Relaxed structures from a DFT study of interstitial Cr in As2Se3 (C2/m)

They can include metastable forms and reference structures, such as a clean host or a free molecule. Learned potentials proposed many of the starting structures, and made any amorphous part.

A periodic cell (As20CrSe30, charge +4, atomic moments summing to 1.9 μB), relaxed in r2SCAN+rVV10:
51
Lattice="-0.8078 0 9.4708 6.8407 -9.333 0.0162 6.8407 9.333 0.0162" pbc="T T T"
Se 5.011 -5.475 0.264
Se 4.964 -1.87 0.251
Se 11.904 0.016 0.298
Se 5.008 1.733 0.273
Se 5.057 5.585 0.286
As 9.718 -4.045 1.197
As 9.724 0.302 1.2
As 2.624 1.739 1.239
As 2.616 -1.869 1.288
As 9.463 3.851 1.253
Cr 8.59 -1.872 1.761
Se 7.018 -7.457 2.6
Se 7.029 3.716 2.607
Se 7.008 7.462 2.66
Se 7.052 -3.509 2.954
Se 7.061 -0.231 2.963
Se 10.238 1.78 3.094
Se 3.384 3.812 3.075
Se 3.356 -3.769 3.162
Se 3.349 0.033 3.16
Se 10.36 -1.875 3.49
As 7.968 -5.615 3.975
As 1.093 0.003 4.002
As 7.985 1.879 3.985
As 7.943 5.593 4.024
As 8.256 -1.864 4.646
As 4.686 -1.871 5.306
As 4.885 -5.585 5.41
As 4.897 1.847 5.415
As 11.735 -0.009 5.478
As 4.903 5.594 5.468
Se 2.48 -1.867 6.234
Se 2.631 1.925 6.228
Se 9.463 3.67 6.243
Se 9.485 -3.766 6.365
Se 9.477 0.021 6.361
Se 5.742 -3.682 6.723
Se 5.748 -0.06 6.726
Se 5.82 -7.424 6.845
Se 5.832 3.678 6.851
Se 5.736 7.461 6.899
As 3.298 -3.676 8.108
As 10.052 -1.878 8.092
As 3.3 -0.065 8.108
As 3.444 3.551 8.14
As 10.289 2.037 8.158
Se 7.646 -1.871 8.83
Se 7.85 -5.593 9.139
Se 0.94 -0.021 9.135
Se 7.846 1.851 9.151
Se 7.779 5.609 9.152

A periodic cell (As20CrSe30, charge +2, atomic moments summing to 3.4 μB), relaxed in r2SCAN+rVV10:
51
Lattice="-0.8078 0 9.4708 6.8407 -9.333 0.0162 6.8407 9.333 0.0162" pbc="T T T"
Se 5.032 -5.546 0.25
Se 5.024 -1.912 0.261
Se 11.873 0.027 0.294
Se 5.034 1.838 0.277
Se 5.121 5.6 0.276
As 2.623 -1.915 1.341
As 9.552 0.099 1.349
As 2.711 1.773 1.329
As 9.698 -3.734 1.357
As 9.467 3.794 1.36
Se 7.089 -7.48 2.662
Se 7.072 -3.731 2.722
Se 7.089 0.015 2.667
Se 7.115 3.746 2.705
Se 7.104 7.456 2.713
Se 3.428 0.009 3.143
Se 3.458 -3.732 3.151
Se 10.272 1.856 3.161
Se 10.296 -1.838 3.286
Se 3.452 3.702 3.275
As 1.181 0.006 4.046
As 8.033 -5.637 4.058
As 8.038 -1.828 4.059
As 8.023 1.862 4.063
As 8.114 5.604 4.147
As 4.758 5.597 5.311
As 4.851 -5.637 5.412
As 4.856 -1.832 5.415
As 11.699 0.006 5.416
As 4.859 1.858 5.4
Se 2.594 -1.838 6.178
Se 9.433 3.706 6.199
Se 9.419 -3.737 6.314
Se 9.451 0.014 6.322
Se 2.614 1.855 6.308
Se 5.77 3.743 6.747
Se 5.795 -7.484 6.8
Se 5.808 -3.736 6.761
Se 5.796 0.015 6.805
Se 5.762 7.453 6.757
As 3.188 -3.732 8.105
As 10.259 -1.927 8.117
As 3.333 0.092 8.12
As 10.173 1.768 8.134
As 3.421 3.781 8.107
Se 7.859 -5.554 9.209
Se 7.85 -1.922 9.222
Se 1.01 0.029 9.172
Se 7.852 1.837 9.188
Se 7.763 5.602 9.188
Cr 6.038 -3.735 9.481

A periodic cell (As20CrSe30), relaxed in r2SCAN+rVV10:
51
Lattice="-0.8078 0 9.4708 6.8407 -9.333 0.0162 6.8407 9.333 0.0162" pbc="T T T"
Se 5.292 5.607 0.105
Se 11.976 -0.038 0.235
Se 5.129 1.906 0.205
Se 5.071 -5.616 0.264
Se 5.076 -1.856 0.272
As 9.804 -3.72 1.074
As 9.597 -0.063 1.193
As 2.745 1.935 1.168
As 2.718 -1.81 1.374
As 9.56 3.686 1.414
Se 7.055 -3.74 2.657
Se 7.22 -7.38 2.83
Se 7.227 -0.084 2.84
Se 7.23 3.64 2.778
Se 7.233 7.557 2.777
Se 3.487 -3.734 3.277
Se 10.401 -1.994 3.284
Se 3.598 0.002 3.272
Se 10.441 1.855 3.291
Se 3.556 3.823 3.295
As 8.069 5.6 4.108
As 1.403 0.074 4.199
As 8.247 1.789 4.227
As 7.297 -5.458 4.363
Cr 9.066 -3.739 4.444
As 7.304 -2.012 4.362
As 4.702 5.583 4.382
As 4.857 1.856 5.322
As 4.619 -5.578 5.351
As 4.63 -1.885 5.355
As 11.699 0.026 5.351
Se 9.469 -0.019 6.244
Se 2.632 1.883 6.249
Se 2.39 -1.85 6.422
Se 9.228 3.714 6.446
Se 9.023 -3.735 6.592
Se 5.759 3.674 6.669
Se 5.785 7.54 6.685
Se 5.693 -7.368 6.755
Se 5.582 -3.733 6.79
Se 5.697 -0.097 6.764
As 10.58 -1.782 8.043
As 3.706 3.653 8.025
As 3.36 -0.068 8.06
As 10.19 1.939 8.088
As 3.323 -3.724 8.251
Se 7.919 -5.586 9.213
Se 7.913 -1.893 9.235
Se 0.996 0.05 9.284
Se 7.84 1.81 9.307
Se 7.809 5.597 9.389

A periodic cell (As20CrSe30, atomic moments summing to 2.1 μB), relaxed in r2SCAN+rVV10:
51
Lattice="-0.8078 0 9.4708 6.8407 -9.333 0.0162 6.8407 9.333 0.0162" pbc="T T T"
Cr 7.333 -3.476 0.244
Se 5.217 -2.017 0.236
Se 5.03 -5.669 0.33
Se 5.052 1.92 0.305
Se 11.753 0.018 0.362
Se 4.814 5.672 0.351
As 9.399 0.055 1.232
As 2.742 -1.995 1.331
As 9.532 3.708 1.329
As 2.801 1.67 1.357
As 9.464 -3.842 1.565
Se 6.91 0.088 2.616
Se 7.206 7.387 2.612
Se 6.836 -3.731 2.726
Se 7.036 3.747 2.731
Se 7.12 -7.575 2.821
Se 10.04 -1.872 3.084
Se 10.191 1.812 3.143
Se 3.469 -3.789 3.216
Se 3.508 -0.041 3.209
Se 3.525 3.634 3.471
As 7.761 -1.837 3.925
As 7.96 1.838 4.036
As 1.24 -0.103 4.061
As 8.08 5.542 4.099
As 8.11 -5.916 4.295
As 4.649 2.1 5.256
As 4.821 5.699 5.429
As 4.955 -5.661 5.528
As 4.965 -1.82 5.539
As 11.833 -0.012 5.479
Se 9.555 -0.004 6.177
Se 9.519 3.706 6.234
Se 9.381 -3.668 6.322
Se 2.694 -1.881 6.315
Se 2.513 1.8 6.336
Se 5.72 3.846 6.705
Se 5.808 0.031 6.766
Se 5.863 -7.539 6.903
Se 5.866 7.462 6.851
Se 5.883 -3.804 6.955
As 3.368 -3.719 8.13
As 10.101 -1.806 8.134
As 3.521 0.118 8.091
As 10.172 1.855 8.186
As 3.186 3.905 8.196
Se 7.724 -1.506 8.78
Se 7.697 -5.651 9.143
Se 7.821 1.973 9.114
Se 1.096 -0.015 9.244
Se 7.873 5.622 9.17

A periodic cell (As20CrSe30, atomic moments summing to 3.3 μB), relaxed in r2SCAN+rVV10:
51
Lattice="-0.8078 0 9.4708 6.8407 -9.333 0.0162 6.8407 9.333 0.0162" pbc="T T T"
Cr 7.387 -3.449 0.319
Se 5.11 -1.95 0.282
Se 5.02 1.895 0.268
Se 4.849 5.64 0.279
Se 5.05 -5.632 0.37
Se 11.767 0.004 0.351
As 9.401 0.038 1.236
As 2.689 -1.947 1.288
As 2.72 1.705 1.287
As 9.548 3.729 1.361
As 9.539 -3.873 1.485
Se 6.948 0.027 2.654
Se 7.028 3.745 2.685
Se 7.108 7.426 2.666
Se 7.128 -7.514 2.883
Se 6.942 -3.809 2.89
Se 10.13 -1.894 3.067
Se 3.429 -3.761 3.225
Se 3.491 -0.053 3.186
Se 10.199 1.844 3.183
Se 3.606 3.646 3.408
As 7.916 -1.866 4.02
As 7.953 1.843 4.027
As 1.259 -0.08 4.084
As 8.022 5.574 4.067
As 8.214 -5.798 4.344
As 4.667 2.06 5.177
As 4.804 5.675 5.402
As 4.883 -5.626 5.472
As 4.956 -1.86 5.544
As 11.811 0.002 5.468
Se 9.546 0.04 6.207
Se 2.509 1.822 6.231
Se 9.363 -3.672 6.29
Se 2.679 -1.913 6.321
Se 9.481 3.727 6.296
Se 5.73 3.802 6.657
Se 5.756 0.028 6.826
Se 5.853 -7.483 6.853
Se 5.822 7.46 6.855
Se 5.858 -3.784 6.954
As 3.333 -3.749 8.138
As 10.095 -1.79 8.125
As 3.505 0.007 8.126
As 3.228 3.808 8.142
As 10.184 1.878 8.208
Se 7.702 -1.474 8.817
Se 7.77 -5.74 9.108
Se 7.844 1.973 9.144
Se 1.031 -0.032 9.231
Se 7.854 5.607 9.16

A periodic cell (As20CrSe30, charge -2), relaxed in r2SCAN+rVV10:
51
Lattice="-0.8078 0 9.4708 6.8407 -9.333 0.0162 6.8407 9.333 0.0162" pbc="T T T"
Se 5.313 5.588 0.078
Se 5.152 1.844 0.233
Se 5.121 -5.579 0.272
Se 5.117 -1.865 0.265
Se 12.02 0.068 0.297
As 9.612 -0.028 1.247
As 2.71 1.906 1.226
As 9.924 -3.71 1.26
As 2.758 -1.845 1.378
As 9.602 3.717 1.404
Se 7.175 -3.731 2.579
Se 7.214 3.66 2.663
Se 7.212 7.519 2.655
Se 7.223 -7.446 2.764
Se 7.226 -0.023 2.782
Se 3.459 -3.736 3.272
Se 10.476 -2.013 3.267
Se 3.542 -0.006 3.273
Se 10.389 1.87 3.308
Se 3.63 3.859 3.267
As 7.986 5.596 4.037
As 1.287 0.072 4.083
As 8.135 1.789 4.12
As 7.309 -5.266 4.423
Cr 9.114 -3.738 4.423
As 7.311 -2.179 4.404
As 4.779 5.585 4.533
As 4.813 1.873 5.345
As 4.545 -5.607 5.377
As 4.558 -1.863 5.373
As 11.676 0.007 5.376
Se 9.449 -0.022 6.29
Se 2.582 1.888 6.264
Se 2.368 -1.864 6.438
Se 9.208 3.731 6.464
Se 5.702 3.723 6.601
Se 5.718 7.46 6.591
Se 5.739 -7.384 6.733
Se 9.012 -3.71 6.723
Se 5.726 -0.082 6.725
Se 5.557 -3.731 6.769
As 10.428 -1.904 7.999
As 3.557 3.724 8.022
As 3.324 -3.735 8.18
As 3.415 -0.001 8.159
As 10.282 1.859 8.209
Se 7.97 -5.623 9.251
Se 7.999 -1.852 9.273
Se 1.045 0.028 9.273
Se 7.904 1.821 9.294
Se 7.83 5.592 9.341

A periodic cell (As20CrSe30, charge -4), relaxed in r2SCAN+rVV10:
51
Lattice="-0.8078 0 9.4708 6.8407 -9.333 0.0162 6.8407 9.333 0.0162" pbc="T T T"
Se 5.113 5.539 0.091
Se 5.043 -5.653 0.231
Se 5.059 -1.873 0.233
Se 5.2 1.758 0.355
Se 11.923 0.037 0.534
As 9.52 -3.489 1.061
As 2.691 -1.856 1.334
As 2.891 1.899 1.335
As 9.432 -0.069 1.394
As 9.528 3.664 1.392
Se 7.02 -3.765 2.443
Se 10.35 -2.049 2.837
Se 7.278 3.617 2.815
Se 7.206 7.369 2.85
Se 7.205 -7.448 2.888
Se 7.136 -0.094 2.862
Se 3.815 3.92 3.05
Se 3.602 -3.829 3.253
Se 3.576 -0.072 3.285
Se 10.397 1.714 3.255
Cr 9.068 -3.834 4.115
As 1.329 -0.021 4.144
As 8.189 1.666 4.204
As 8.255 5.538 4.21
As 7.307 -2.322 4.31
As 7.74 -5.681 4.624
As 4.64 2.466 4.799
As 4.165 6.142 5.292
As 5.096 -5.651 5.369
As 4.693 -1.85 5.41
As 11.787 -0.147 5.543
Se 2.491 2.074 5.932
Se 9.489 -0.134 6.232
Se 5.565 4.2 6.184
Se 2.415 -1.91 6.378
Se 9.424 3.634 6.368
Se 9.037 -3.675 6.557
Se 5.813 -7.523 6.799
Se 5.658 -3.788 6.838
Se 5.708 -0.162 6.788
Se 6.085 7.906 7.249
As 3.267 3.76 7.922
As 3.233 -3.83 8.068
As 10.103 1.912 8.132
As 10.666 -1.675 8.335
As 3.583 -0.025 8.254
Se 7.926 -5.896 9.018
Se 7.874 -1.714 9.087
Se 7.794 1.941 9.179
Se 7.772 5.531 9.313
Se 1.043 -0.017 9.43

A periodic cell (As20CrSe30, charge +6), relaxed in r2SCAN+rVV10:
51
Lattice="-0.8078 0 9.4708 6.8407 -9.333 0.0162 6.8407 9.333 0.0162" pbc="T T T"
Se 8.375 -1.863 0.048
Se 4.796 -1.865 0.145
Se 4.971 -5.57 0.209
Se 4.968 1.838 0.208
Se 11.89 0.057 0.328
Se 5.053 5.543 0.31
As 2.375 -1.867 1.321
As 2.591 1.774 1.284
As 9.432 3.826 1.302
Cr 6.68 -1.864 1.443
As 9.557 -3.849 1.513
As 9.557 0.11 1.519
Se 7.031 7.467 2.608
Se 7.17 -7.473 2.817
Se 7.182 -3.569 2.762
Se 7.178 -0.161 2.764
Se 7.175 3.734 2.816
Se 3.426 -3.657 3.049
Se 3.429 -0.072 3.048
Se 3.635 3.697 3.128
Se 10.55 -1.867 3.223
Se 10.482 1.902 3.151
As 1.226 -0.068 4.052
As 8.062 5.665 4.066
As 8.379 -5.919 4.353
As 8.386 2.183 4.36
As 8.613 -1.87 4.589
As 4.891 -5.569 5.303
As 4.768 -1.866 5.333
As 4.889 1.838 5.301
As 11.69 0.077 5.37
As 4.858 5.529 5.361
Se 2.502 1.836 6.037
Se 9.344 3.769 6.054
Se 9.42 -3.746 6.176
Se 2.524 -1.866 6.212
Se 9.418 0.013 6.18
Se 5.75 -7.388 6.722
Se 5.718 -3.735 6.734
Se 5.717 0.005 6.73
Se 5.752 3.655 6.724
Se 5.635 7.467 6.941
As 3.221 -3.791 8.07
As 3.213 0.05 8.063
As 10.411 -1.87 8.237
As 10.137 1.877 8.302
As 3.298 3.72 8.285
Se 0.907 0.051 9.109
Se 7.749 5.544 9.13
Se 7.838 -5.525 9.269
Se 7.839 1.793 9.273

A periodic cell (As20CrSe30, charge +6, atomic moments summing to 1.8 μB), relaxed in r2SCAN+rVV10:
51
Lattice="-0.8078 0 9.4708 6.8407 -9.333 0.0162 6.8407 9.333 0.0162" pbc="T T T"
Se 4.834 -1.851 0.091
Se 5.001 -5.539 0.227
Se 5.006 1.838 0.223
Se 11.914 0.076 0.294
Se 5.075 5.561 0.278
As 2.402 -1.853 1.252
As 2.65 1.811 1.273
As 9.487 3.815 1.288
As 9.614 -3.775 1.433
As 9.613 0.082 1.429
Cr 6.71 -1.842 1.459
Se 7.028 7.482 2.559
Se 7.192 -7.431 2.785
Se 7.188 3.726 2.782
Se 7.141 -3.576 2.936
Se 7.14 -0.112 2.94
Se 3.4 -3.636 3.049
Se 3.403 -0.073 3.056
Se 10.479 1.944 3.146
Se 3.646 3.695 3.148
Se 10.486 -1.844 3.182
As 1.185 -0.054 4.016
As 8.024 5.679 4.03
As 8.403 -5.866 4.32
As 8.404 2.165 4.319
As 8.428 -1.846 4.37
As 4.898 -5.569 5.328
As 4.888 1.859 5.322
As 4.773 -1.855 5.353
As 11.712 0.089 5.427
As 4.853 5.531 5.393
Se 2.527 1.865 6.096
Se 9.374 3.767 6.107
Se 9.455 -3.726 6.25
Se 2.535 -1.854 6.246
Se 9.463 0.029 6.245
Se 5.782 3.66 6.749
Se 5.788 -7.365 6.768
Se 5.702 -3.727 6.771
Se 5.7 0.018 6.768
Se 5.668 7.482 6.952
As 3.239 -3.798 8.042
As 3.242 0.096 8.04
As 10.378 -1.855 8.172
As 3.345 3.737 8.236
As 10.186 1.893 8.252
Se 0.914 0.093 9.12
Se 7.752 5.542 9.131
Se 7.868 -5.556 9.265
Se 7.863 1.852 9.258
Se 7.693 -1.856 9.428

A periodic cell (As20CrSe30, charge -3, atomic moments summing to 1.3 μB), relaxed in r2SCAN+rVV10:
51
Lattice="-0.8078 0 9.4708 6.8407 -9.333 0.0162 6.8407 9.333 0.0162" pbc="T T T"
Se 5.296 5.597 0.08
Se 5.106 -5.584 0.247
Se 5.104 -1.88 0.242
Se 11.996 0.073 0.306
Se 5.146 1.798 0.278
As 9.979 -3.715 1.301
As 9.666 -0.03 1.276
As 2.813 1.898 1.25
As 2.766 -1.861 1.386
As 9.609 3.73 1.405
Se 7.156 -3.728 2.571
Se 7.224 3.648 2.677
Se 7.223 7.536 2.673
Se 7.182 -7.469 2.811
Se 7.185 0.001 2.815
Se 10.552 -1.957 3.237
Se 3.706 3.812 3.243
Se 3.449 -3.737 3.285
Se 3.579 -0.02 3.297
Se 10.425 1.88 3.316
As 1.3 0.074 4.099
As 8.15 1.792 4.124
As 7.958 5.597 4.053
Cr 9.162 -3.73 4.323
As 7.296 -5.306 4.387
As 7.297 -2.143 4.381
As 4.861 5.583 4.584
As 11.645 -0.021 5.347
As 4.78 1.899 5.314
As 4.579 -5.607 5.371
As 4.584 -1.859 5.37
Se 9.406 -0.059 6.267
Se 2.548 1.92 6.251
Se 2.373 -1.859 6.433
Se 9.213 3.721 6.451
Se 5.678 3.768 6.541
Se 5.688 7.432 6.554
Se 5.729 -7.402 6.726
Se 8.98 -3.726 6.74
Se 5.719 -0.062 6.723
Se 5.538 -3.734 6.808
As 10.311 -1.921 7.975
As 3.447 3.781 7.972
As 3.297 -3.732 8.128
As 3.424 0.001 8.186
As 10.268 1.864 8.214
Se 7.999 -5.633 9.272
Se 8.01 -1.844 9.286
Se 1.073 0.02 9.295
Se 7.918 1.836 9.309
Se 7.807 5.595 9.399

A periodic cell (As20CrSe30, charge -1, atomic moments summing to 2.6 μB), relaxed in r2SCAN+rVV10:
51
Lattice="-0.8078 0 9.4708 6.8407 -9.333 0.0162 6.8407 9.333 0.0162" pbc="T T T"
Se 5.1 5.597 0.112
Se 5.084 -5.559 0.217
Se 5.085 -1.909 0.216
Se 11.948 0.073 0.27
Se 5.111 1.79 0.254
As 9.646 -3.73 1.061
As 2.789 1.859 1.237
As 9.628 0.009 1.256
As 2.665 -1.866 1.378
As 9.515 3.734 1.395
Se 7.283 3.667 2.762
Se 7.282 7.521 2.762
Se 7.172 -7.378 2.885
Se 7.007 -3.74 2.918
Se 7.164 -0.089 2.869
Se 3.554 -3.737 3.233
Se 10.747 -1.895 3.276
Se 3.598 -0.004 3.269
Se 10.437 1.86 3.279
Se 3.918 3.769 3.251
Cr 9.31 -3.737 4.136
As 1.377 0.043 4.171
As 8.215 1.818 4.18
As 8.205 5.599 4.221
As 7.57 -5.604 4.501
As 7.534 -1.885 4.469
As 4.977 5.609 4.666
As 4.648 2.04 5.137
As 11.502 -0.157 5.172
As 4.706 -5.643 5.411
As 4.695 -1.821 5.407
Se 9.329 -0.083 6.208
Se 2.473 1.957 6.172
Se 2.412 -1.86 6.303
Se 9.263 3.721 6.318
Se 9.014 -3.73 6.587
Se 5.621 3.763 6.613
Se 5.628 7.438 6.619
Se 5.679 -7.414 6.814
Se 5.548 -3.733 6.826
Se 5.675 -0.055 6.808
As 10.263 -1.92 7.904
As 3.422 3.803 7.883
As 3.285 -3.735 8.096
As 3.535 -0.035 8.22
As 10.362 1.897 8.228
Se 7.844 -5.606 9.272
Se 7.843 -1.865 9.265
Se 0.979 0.063 9.336
Se 7.822 1.799 9.348
Se 7.733 5.596 9.388

A periodic cell (As20CrSe30, charge +1, atomic moments summing to 4 μB), relaxed in r2SCAN+rVV10:
51
Lattice="-0.8078 0 9.4708 6.8407 -9.333 0.0162 6.8407 9.333 0.0162" pbc="T T T"
Se 5.009 -5.583 0.312
Se 5.012 -1.882 0.313
Se 11.844 0.032 0.342
Se 5.003 1.837 0.326
Se 5.021 5.601 0.347
As 9.432 -3.733 1.09
As 2.703 -1.89 1.286
As 9.52 0.053 1.315
As 2.68 1.814 1.298
As 9.54 3.756 1.3
Se 7.035 -7.425 2.73
Se 7.031 -3.734 2.704
Se 7.035 -0.038 2.727
Se 7.058 3.808 2.767
Se 7.06 7.394 2.765
Cr 5.099 5.604 2.962
Se 3.523 -3.734 3.172
Se 10.263 -1.79 3.226
Se 3.38 0.028 3.2
Se 10.221 1.835 3.22
Se 3.429 3.657 3.212
As 7.999 -5.549 4.077
As 7.994 -1.915 4.075
As 1.15 0.072 4.07
As 7.989 1.795 4.087
As 8.18 5.599 4.155
As 4.863 -5.586 5.423
As 4.867 -1.881 5.427
As 4.876 1.817 5.441
As 11.714 0.048 5.457
As 4.976 5.6 5.579
Se 9.529 -3.732 6.258
Se 2.607 -1.861 6.262
Se 9.454 -0.001 6.34
Se 2.615 1.867 6.324
Se 9.445 3.731 6.278
Se 5.811 -7.426 6.812
Se 5.813 -3.735 6.784
Se 5.814 -0.041 6.817
Se 5.872 3.605 6.825
Se 5.873 7.596 6.829
As 3.323 -3.735 8.114
As 10.197 -1.773 8.138
As 3.354 3.638 8.121
As 3.362 -0.031 8.19
As 10.2 1.894 8.205
Se 7.85 -5.623 9.079
Se 7.85 -1.846 9.081
Se 1.008 -0.031 9.161
Se 7.847 1.895 9.176
Se 7.854 5.597 9.171

A periodic cell (As20CrSe30, charge +3, atomic moments summing to 2.7 μB), relaxed in r2SCAN+rVV10:
51
Lattice="-0.8078 0 9.4708 6.8407 -9.333 0.0162 6.8407 9.333 0.0162" pbc="T T T"
Se 5.06 -5.53 0.228
Se 5.059 -1.937 0.23
Se 5.128 5.599 0.25
Se 11.875 0.023 0.284
Se 5.037 1.848 0.27
As 9.718 -3.732 1.342
As 9.557 0.116 1.349
As 2.715 1.751 1.332
As 2.632 -1.928 1.361
As 9.476 3.799 1.38
Se 7.019 -3.733 2.61
Se 7.089 -7.507 2.653
Se 7.086 0.041 2.653
Se 7.151 3.746 2.694
Se 7.148 7.453 2.692
Se 3.461 0.015 3.148
Se 3.475 -3.733 3.165
Se 10.303 1.853 3.164
Se 10.271 -1.839 3.285
Se 3.429 3.702 3.268
As 8.005 -5.644 3.991
As 8.006 -1.821 3.989
As 1.216 0 4.053
As 8.058 1.864 4.068
As 8.13 5.6 4.159
As 4.745 5.599 5.301
As 11.665 0.005 5.411
As 4.824 1.864 5.394
As 4.881 -5.642 5.484
As 4.883 -1.827 5.481
Se 2.616 -1.838 6.184
Se 9.455 3.707 6.198
Se 9.403 -3.734 6.301
Se 9.42 0.017 6.318
Se 2.58 1.847 6.302
Se 5.8 -7.509 6.812
Se 5.796 0.041 6.812
Se 5.73 3.746 6.772
Se 5.726 7.453 6.77
Se 5.863 -3.733 6.873
As 3.168 -3.735 8.12
As 10.249 -1.931 8.1
As 3.328 0.116 8.117
As 10.169 1.751 8.132
As 3.411 3.793 8.086
Se 7.822 -5.529 9.241
Se 7.821 -1.937 9.243
Se 1.007 0.021 9.178
Se 7.851 1.841 9.196
Se 7.756 5.6 9.212
Cr 6.037 -3.734 9.481

A periodic cell (As20CrSe30, charge +5, atomic moments summing to 1.1 μB), relaxed in r2SCAN+rVV10:
51
Lattice="-0.8078 0 9.4708 6.8407 -9.333 0.0162 6.8407 9.333 0.0162" pbc="T T T"
Se 4.859 -1.862 0.083
Se 5.013 -5.543 0.23
Se 5.007 1.814 0.229
Se 11.903 0.043 0.33
Se 5.061 5.551 0.317
As 2.453 -1.867 1.285
As 2.64 1.807 1.257
As 9.487 3.791 1.274
As 9.601 -3.816 1.432
As 9.602 0.078 1.431
Cr 6.709 -1.848 1.461
Se 7.063 7.465 2.573
Se 7.168 -7.458 2.805
Se 7.172 3.717 2.802
Se 7.108 -3.588 2.953
Se 7.104 -0.131 2.972
Se 3.423 -3.678 3.121
Se 3.424 -0.053 3.119
Se 10.487 -1.871 3.189
Se 10.485 1.912 3.203
Se 3.639 3.684 3.176
As 1.206 -0.072 4.039
As 8.044 5.665 4.053
As 8.364 -5.873 4.293
As 8.368 2.137 4.294
As 8.42 -1.876 4.356
As 4.841 -5.584 5.319
As 4.666 -1.867 5.284
As 4.838 1.855 5.319
As 11.658 0.089 5.397
As 4.823 5.518 5.387
Se 2.485 1.878 6.132
Se 9.329 3.723 6.154
Se 9.431 -3.736 6.264
Se 2.468 -1.868 6.264
Se 9.435 0.001 6.275
Se 5.777 -7.381 6.727
Se 5.671 -3.725 6.716
Se 5.669 -0.005 6.714
Se 5.774 3.649 6.732
Se 5.649 7.464 6.931
As 3.26 -3.807 8.027
As 3.254 0.069 8.022
As 10.348 -1.864 8.165
As 3.355 3.728 8.25
As 10.199 1.87 8.263
Se 0.919 0.045 9.134
Se 7.865 -5.571 9.233
Se 7.87 1.838 9.235
Se 7.764 5.546 9.154
Se 7.689 -1.866 9.43

A periodic cell (As20CrSe30, charge +3, atomic moments summing to 2.6 μB), relaxed in r2SCAN+rVV10:
51
Lattice="-0.8078 0 9.4708 6.8407 -9.333 0.0162 6.8407 9.333 0.0162" pbc="T T T"
Se 5.029 -5.509 0.278
Se 4.968 -1.83 0.303
Se 4.991 1.825 0.28
Se 11.907 0.062 0.42
Se 5.042 5.544 0.392
As 9.542 -3.88 1.334
As 9.583 0.181 1.308
As 2.594 1.83 1.29
As 9.468 3.801 1.294
As 2.644 -1.849 1.388
Se 7.072 -7.445 2.718
Se 7.044 -3.727 2.747
Se 7.038 0.033 2.727
Se 7.079 3.742 2.658
Se 7.055 7.48 2.749
Se 10.29 1.881 3.14
Se 3.443 3.755 3.111
Se 3.411 -3.716 3.166
Se 3.414 0.013 3.154
Se 10.341 -1.851 3.31
As 8.049 -1.844 3.942
As 8.045 -5.612 4.106
As 1.202 0.009 4.109
As 8.021 1.901 4.059
As 8.018 5.615 4.088
As 4.618 -1.847 5.291
As 11.562 -0.091 5.303
As 4.729 5.705 5.314
As 4.937 -5.651 5.363
As 4.933 1.949 5.371
Se 2.677 1.911 6.17
Se 9.543 3.721 6.24
Se 9.315 -3.775 6.301
Se 2.424 -1.855 6.258
Se 9.325 0.096 6.29
Cr 7.787 -1.836 6.494
Se 5.802 7.479 6.618
Se 5.807 -7.509 6.691
Se 5.789 -3.549 6.716
Se 5.768 -0.124 6.726
Se 5.785 3.808 6.724
As 3.273 -3.665 8.201
As 3.242 -0.037 8.2
As 10.263 2.008 8.179
As 3.381 3.643 8.184
As 10.338 -1.856 8.454
Se 7.916 -1.839 9.032
Se 0.946 0.022 9.149
Se 7.852 -5.597 9.199
Se 7.895 1.904 9.179
Se 7.812 5.601 9.152

A periodic cell (As20CrSe30, charge +1, atomic moments summing to 4 μB), relaxed in r2SCAN+rVV10:
51
Lattice="-0.8078 0 9.4708 6.8407 -9.333 0.0162 6.8407 9.333 0.0162" pbc="T T T"
Cr 6.877 -3.732 0.022
Se 5.016 -5.607 0.334
Se 5.013 -1.858 0.334
Se 11.883 0.015 0.312
Se 5.038 1.852 0.302
Se 5.11 5.596 0.261
As 9.695 -3.735 1.318
As 9.558 0.049 1.327
As 2.715 1.811 1.313
As 2.633 -1.884 1.357
As 9.482 3.749 1.377
Se 7.08 -7.475 2.7
Se 7.055 -3.732 2.698
Se 7.08 0.011 2.69
Se 7.065 7.468 2.746
Se 7.068 3.728 2.754
Se 3.413 -3.733 3.187
Se 10.316 -1.855 3.22
Se 3.432 -0.009 3.193
Se 10.283 1.879 3.224
Se 3.478 3.716 3.207
As 8.076 -5.618 4.042
As 8.071 -1.851 4.033
As 1.187 0.014 4.074
As 8.033 1.846 4.089
As 8.037 5.6 4.124
As 4.831 5.593 5.341
As 4.827 -5.631 5.447
As 11.705 0.015 5.397
As 4.863 1.846 5.386
As 4.847 -1.841 5.463
Se 9.467 -3.731 6.296
Se 2.598 -1.854 6.273
Se 9.465 -0.005 6.291
Se 2.62 1.871 6.27
Se 9.427 3.72 6.29
Se 5.813 3.728 6.723
Se 5.811 7.465 6.723
Se 5.821 -7.476 6.778
Se 5.818 -3.735 6.839
Se 5.826 0.012 6.799
As 10.273 -1.87 8.118
As 3.416 3.734 8.099
As 3.221 -3.737 8.156
As 3.348 0.041 8.167
As 10.186 1.819 8.177
Se 7.89 -5.611 9.157
Se 7.898 -1.853 9.166
Se 1.021 0.017 9.167
Se 7.866 1.846 9.183
Se 7.788 5.595 9.22
